Relaxed structures: BiTaO4

In BiTaO4, one Bi atom in 4 (site 2 of 2) was replaced by Zr or Hf. All runs used one cell of 24 atoms, in which the atoms and the lattice relaxed.

BiTaO4 (P-1), relaxed in r2SCAN:
{"group": "P-1", "cell": {"a": 5.591, "b": 7.696, "c": 7.799, "alpha": 102.71, "beta": 90.14, "gamma": 93.51}, "sites": [["Bi", "2i", 0.2136, 0.1664, 0.3848], ["Bi", "2i", 0.2676, 0.1184, 0.8796], ["O", "2i", 0.0451, 0.8481, 0.8556], ["O", "2i", 0.057, 0.4557, 0.7811], ["O", "2i", 0.0631, 0.8929, 0.3274], ["O", "2i", 0.2074, 0.6706, 0.5494], ["O", "2i", 0.3409, 0.6838, 0.0532], ["O", "2i", 0.4259, 0.4525, 0.2706], ["O", "2i", 0.4558, 0.1659, 0.6356], ["O", "2i", 0.489, 0.1059, 0.1783], ["Ta", "2i", 0.2589, 0.6751, 0.3093], ["Ta", "2i", 0.2749, 0.6567, 0.8079]]}

BiTaO4 (P-1), relaxed in r2SCAN+D3(BJ)-ATM:
{"group": "P-1", "cell": {"a": 5.575, "b": 7.666, "c": 7.781, "alpha": 102.7, "beta": 90.13, "gamma": 93.46}, "sites": [["Bi", "2i", 0.2138, 0.1684, 0.3854], ["Bi", "2i", 0.2666, 0.1197, 0.8801], ["O", "2i", 0.0442, 0.8475, 0.8571], ["O", "2i", 0.0594, 0.4538, 0.7821], ["O", "2i", 0.0623, 0.8937, 0.3274], ["O", "2i", 0.2052, 0.67, 0.5498], ["O", "2i", 0.3428, 0.683, 0.0536], ["O", "2i", 0.4232, 0.4511, 0.2715], ["O", "2i", 0.4562, 0.1659, 0.6348], ["O", "2i", 0.4893, 0.1056, 0.1782], ["Ta", "2i", 0.2579, 0.6755, 0.3091], ["Ta", "2i", 0.2755, 0.6568, 0.8079]]}

Zr substituting for Bi (site 2 of 2) in BiTaO4 (P-1), 1 in 4, relaxed in r2SCAN:
24
Lattice="5.4336 -0.0184 0.0187 -0.4657 7.7509 0.0155 0.0256 -1.6753 7.4732" pbc="T T T"
O 1.627 5.225 0.43
O -0.01 1.276 0.755
Bi 3.531 6.53 0.876
O 2.609 0.506 1.191
Ta 3.845 2.276 1.453
O 4.79 3.915 1.634
O 2.153 3.087 2.107
Ta 1.087 4.669 2.275
O -0.144 6.426 2.526
O 2.517 5.915 2.783
Bi 1.136 0.607 2.929
O 4.176 1.55 3.305
O 0.74 4.263 4.145
Bi 3.959 5.526 4.566
O 2.355 0.106 4.838
O 5.181 -0.289 5.259
Ta 3.865 1.315 5.266
O 2.892 2.984 5.386
O 0.058 2.236 5.951
Ta 1.194 3.746 5.991
O 2.391 5.542 6.183
O -0.075 5.212 6.505
Zr 1.469 -0.696 6.632
O 3.142 0.774 7.083

Zr substituting for Bi (site 2 of 2) in BiTaO4 (P-1), 1 in 4, relaxed in PBEsol:
24
Lattice="5.4054 -0.011 0.0217 -0.4529 7.7152 0.0439 0.0275 -1.64 7.4576" pbc="T T T"
O 1.637 5.175 0.453
O -0.013 1.274 0.75
Bi 3.551 6.502 0.895
O 2.591 0.517 1.181
Ta 3.82 2.269 1.455
O 4.737 3.929 1.635
O 2.114 3.043 2.135
Ta 1.075 4.65 2.289
O -0.15 6.395 2.545
O 2.502 5.879 2.81
Bi 1.129 0.63 2.93
O 4.177 1.569 3.305
O 0.707 4.252 4.164
Bi 3.96 5.519 4.574
O 2.361 0.133 4.827
O 5.184 -0.246 5.257
Ta 3.867 1.341 5.267
O 2.914 3.031 5.371
O 0.08 2.24 5.973
Ta 1.209 3.76 6.008
O 2.384 5.548 6.204
O -0.07 5.21 6.539
Zr 1.477 -0.655 6.621
O 3.111 0.817 7.07

Zr substituting for Bi (site 2 of 2) in BiTaO4 (P-1), 1 in 4, relaxed in r2SCAN+D3(BJ)-ATM:
24
Lattice="5.4199 -0.0182 0.0169 -0.4642 7.7162 0.021 0.023 -1.6627 7.4618" pbc="T T T"
O 1.63 5.195 0.435
O -0.018 1.268 0.753
Bi 3.533 6.502 0.879
O 2.598 0.506 1.187
Ta 3.828 2.27 1.449
O 4.763 3.916 1.625
O 2.135 3.066 2.109
Ta 1.078 4.656 2.277
O -0.146 6.404 2.526
O 2.507 5.893 2.787
Bi 1.133 0.621 2.926
O 4.169 1.55 3.298
O 0.728 4.237 4.143
Bi 3.946 5.489 4.56
O 2.35 0.111 4.827
O 5.168 -0.291 5.249
Ta 3.861 1.311 5.258
O 2.903 2.99 5.377
O 0.076 2.208 5.955
Ta 1.196 3.729 5.989
O 2.383 5.525 6.176
O -0.079 5.183 6.505
Zr 1.461 -0.682 6.62
O 3.121 0.786 7.07

Hf substituting for Bi (site 2 of 2) in BiTaO4 (P-1), 1 in 4, spin-polarized, relaxed in r2SCAN:
24
Lattice="5.379 0.1151 0.0344 -0.2772 7.9053 -0.0095 0.0079 -1.7332 7.434" pbc="T T T"
O 1.638 5.277 0.37
O 0.255 1.419 0.846
Bi 3.691 6.523 0.767
O 2.815 0.51 1.171
Ta 3.944 2.394 1.466
O 4.797 4.091 1.644
O 2.213 3.143 2.143
Ta 1.168 4.727 2.237
O -0.018 6.609 2.384
O 2.62 5.951 2.687
Bi 1.249 0.564 2.854
O 4.313 1.674 3.316
O 0.718 4.504 4.099
Bi 3.977 6.108 4.525
O 2.729 -0.147 4.792
O 2.427 2.699 5.201
O 0.082 -0.008 5.33
Ta 3.895 1.481 5.263
Ta 1.126 3.913 5.936
O 5.025 2.828 6.045
O 2.493 5.504 6.131
Hf 1.572 -0.728 6.637
O 0.027 5.51 6.555
O 3.185 0.786 7.074

Hf substituting for Bi (site 2 of 2) in BiTaO4 (P-1), 1 in 4, spin-polarized, relaxed in r2SCAN+D3(BJ)-ATM:
24
Lattice="5.3677 0.1147 0.0356 -0.2766 7.878 -0.0135 0.0097 -1.7309 7.4197" pbc="T T T"
O 1.638 5.247 0.364
O 0.26 1.42 0.842
Bi 3.695 6.492 0.755
O 2.815 0.507 1.168
Ta 3.938 2.384 1.462
O 4.778 4.088 1.638
O 2.204 3.123 2.146
Ta 1.167 4.709 2.228
O -0.017 6.589 2.376
O 2.615 5.928 2.681
Bi 1.254 0.569 2.856
O 4.313 1.67 3.31
O 0.703 4.484 4.088
Bi 3.977 6.079 4.506
O 2.727 -0.152 4.781
O 2.406 2.673 5.174
O 0.09 -0.003 5.32
Ta 3.891 1.474 5.253
Ta 1.124 3.895 5.92
O 4.994 2.831 6.05
O 2.491 5.474 6.113
O 0.026 5.49 6.546
Hf 1.577 -0.726 6.627
O 3.175 0.784 7.06
